Relaxed structures: HfZrSnS6

Hydrostatic pressure was applied to HfZrSnS6. The atoms and the lattice relaxed at each pressure.

HfZrSnS6 (R3), relaxed in LDA (SIESTA):
{"group": "R3", "cell": {"a": 6.247, "c": 17.004}, "sites": [["Hf", "3a", 0, 0, 0.3335], ["S", "9b", 0.0078, 0.6714, 0.0866], ["S", "9b", 0.0087, 0.3377, 0.9134], ["Sn", "3a", 0, 0, 0.6667], ["Zr", "3a", 0, 0, 0.9998]]}

HfZrSnS6 (R3), at 0.5 GPa, relaxed in r2SCAN+D3(BJ) (our DFT code):
{"group": "R3", "cell": {"a": 6.329, "c": 17.546}, "sites": [["Hf", "3a", 0, 0, 0.3336], ["S", "9b", 0.0005, 0.6693, 0.416], ["S", "9b", 0.001, 0.3305, 0.2506], ["Sn", "3a", 0, 0, 0.6666], ["Zr", "3a", 0, 0, 0.9998]]}

HfZrSnS6 (R3), at 0.5 GPa, relaxed in rVV10 (our DFT code):
{"group": "R3", "cell": {"a": 6.413, "c": 17.457}, "sites": [["Hf", "3a", 0, 0, 0.6663], ["S", "9b", 0.0021, 0.6638, 0.2489], ["S", "9b", 0.0023, 0.3298, 0.7511], ["Sn", "3a", 0, 0, 0.3333], ["Zr", "3a", 0, 0, 0.0003]]}

HfZrSnS6 (R3), at 0.5 GPa, relaxed in HSE06+D3(BJ) (our DFT code):
{"group": "R3", "cell": {"a": 6.259, "c": 17.023}, "sites": [["Hf", "3a", 0, 0, 0.6662], ["S", "9b", 0.0012, 0.6669, 0.2479], ["S", "9b", 0.0032, 0.3354, 0.4188], ["Sn", "3a", 0, 0, 0.3333], ["Zr", "3a", 0, 0, 0.0005]]}

HfZrSnS6 (R3), at 0.5 GPa, relaxed in LDA (SIESTA):
{"group": "R3", "cell": {"a": 6.234, "c": 16.86}, "sites": [["Hf", "3a", 0, 0, 0.6664], ["S", "9b", 0.0029, 0.6618, 0.2459], ["S", "9b", 0.0045, 0.3289, 0.7541], ["Sn", "3a", 0, 0, 0.3334], ["Zr", "3a", 0, 0, 0.0002]]}

HfZrSnS6 (R3), at 1 GPa, relaxed in r2SCAN+D3(BJ) (our DFT code):
{"group": "R3", "cell": {"a": 6.315, "c": 17.373}, "sites": [["Hf", "3a", 0, 0, 0.3336], ["S", "9b", 0.0005, 0.6692, 0.4169], ["S", "9b", 0.0009, 0.3304, 0.2497], ["Sn", "3a", 0, 0, 0.6666], ["Zr", "3a", 0, 0, 0.9997]]}

HfZrSnS6 (R3), at 1 GPa, relaxed in rVV10 (our DFT code):
{"group": "R3", "cell": {"a": 6.399, "c": 17.302}, "sites": [["Hf", "3a", 0, 0, 0.3337], ["S", "9b", 0.005, 0.6696, 0.0853], ["S", "9b", 0.0059, 0.3369, 0.9147], ["Sn", "3a", 0, 0, 0.6666], ["Zr", "3a", 0, 0, 0.9997]]}

HfZrSnS6 (R3), at 1 GPa, relaxed in HSE06+D3(BJ) (our DFT code):
{"group": "R3", "cell": {"a": 6.246, "c": 16.897}, "sites": [["Hf", "3a", 0, 0, 0.6662], ["S", "9b", 0.0011, 0.6668, 0.2472], ["S", "9b", 0.0032, 0.3356, 0.4195], ["Sn", "3a", 0, 0, 0.3333], ["Zr", "3a", 0, 0, 0.0005]]}

HfZrSnS6 (R3), at 1 GPa, relaxed in LDA (SIESTA):
{"group": "R3", "cell": {"a": 6.221, "c": 16.722}, "sites": [["Hf", "3a", 0, 0, 0.6664], ["S", "9b", 0.0028, 0.6615, 0.2451], ["S", "9b", 0.0045, 0.3425, 0.4216], ["Sn", "3a", 0, 0, 0.3334], ["Zr", "3a", 0, 0, 0.0002]]}

HfZrSnS6 (R3), at 2 GPa, relaxed in r2SCAN+D3(BJ) (our DFT code):
{"group": "R3", "cell": {"a": 6.29, "c": 17.095}, "sites": [["Hf", "3a", 0, 0, 0.6663], ["S", "9b", 0.0024, 0.667, 0.2483], ["S", "9b", 0.004, 0.3365, 0.4184], ["Sn", "3a", 0, 0, 0.3334], ["Zr", "3a", 0, 0, 0.0003]]}

HfZrSnS6 (R3), at 2 GPa, relaxed in rVV10 (our DFT code):
{"group": "R3", "cell": {"a": 6.371, "c": 17.055}, "sites": [["Hf", "3a", 0, 0, 0.3337], ["S", "9b", 0.005, 0.6698, 0.0866], ["S", "9b", 0.0061, 0.337, 0.9134], ["Sn", "3a", 0, 0, 0.6666], ["Zr", "3a", 0, 0, 0.9996]]}

HfZrSnS6 (R3), at 2 GPa, relaxed in HSE06+D3(BJ) (our DFT code):
{"group": "R3", "cell": {"a": 6.221, "c": 16.69}, "sites": [["Hf", "3a", 0, 0, 0.6661], ["S", "9b", 0.0002, 0.6678, 0.5793], ["S", "9b", 0.0033, 0.3358, 0.4207], ["Sn", "3a", 0, 0, 0.3334], ["Zr", "3a", 0, 0, 0.0005]]}

HfZrSnS6 (R3), at 2 GPa, relaxed in LDA (SIESTA):
{"group": "R3", "cell": {"a": 6.198, "c": 16.508}, "sites": [["Hf", "3a", 0, 0, 0.3336], ["S", "9b", 0.0082, 0.672, 0.0896], ["S", "9b", 0.0094, 0.3378, 0.9104], ["Sn", "3a", 0, 0, 0.6666], ["Zr", "3a", 0, 0, 0.9998]]}
